Crystal record: NbZr2SiC4 (P3m1)

This crystal was derived from NbTi2SiC4 (P3m1; itself made from SiC by substitution) by replacing Ti by Zr.

We optimised the atoms and lattice with plane-wave r2SCAN in VASP, keeping the symmetry. We then ran RPA@r2SCAN (VASP) on the result. For comparison we relaxed it with PBEsol (VASP) and the machine-learned potential MACE-MPA-0.

Computing times, on virtual CPUs of a shared Intel Xeon server
Method | k-points | One run
r2SCAN (VASP) | 14×14×4 | not given
r2SCAN (GPAW) | 14×14×4 | 6 min on 4 CPUs
PBEsol (VASP) | 14×14×4 | not given
HSE06 (VASP) | 12×12×4 | not given
RPA@r2SCAN (VASP) | n/a | not given
MACE-MPA-0 | n/a | under 1 s on 1 CPU
One run is the wall time to compute the 8-atom cell from scratch, at fixed geometry with those k-points, plus any analysis of its bands, orbitals and charges, which differs between methods. HSE06 (VASP) takes its exact exchange from every second k-point along each axis. The RPA's time for a cell covers about twenty starts of its program, on the primitive cell and several k-meshes, which count as one run.

The formation energy's elemental references include diamond-cubic C. The RPA's numerical error is about 5 meV per atom in a crystal with a clear gap and 15 in one without, or at times three times that, so it doesn't resolve smaller differences. The density of states is a broadened average over interpolated bands, and can be 20% or more from the value at the Fermi level itself.

The crystal is trigonal (P3m1). Its primitive cell in extended XYZ format, in Å:
8
Lattice="3.4104 0 0 -1.7052 2.9535 0 0 0 11.3872" pbc="T T T"
C 1.705 0.984 8.277
C 0 1.969 3.074
C 0 0 5.811
C 0 0 11.373
Si 0 0 7.764
Zr 1.705 0.984 10.576
Zr 0 0 2.182
Nb 0 1.969 5.054

Property | r2SCAN | PBEsol | RPA@r2SCAN | MACE-MPA-0
Formation energy (eV/atom) | −0.178 | −0.016 | −0.048 | −0.016
Volume per atom (Å³) | 14.34 | 14.06 | n/a | 14.55
Bulk modulus (GPa) | n/a | n/a | n/a | 153
Density of states at E_F (states/eV per atom) | 0.38 | 0.38 | n/a | n/a

It has no band gap in r2SCAN, and the states at the Fermi level are mainly Zr d and Nb d. It has none in HSE06 either.

At 0 K, MACE-MPA-0 finds no imaginary vibration in a supercell of 32 atoms.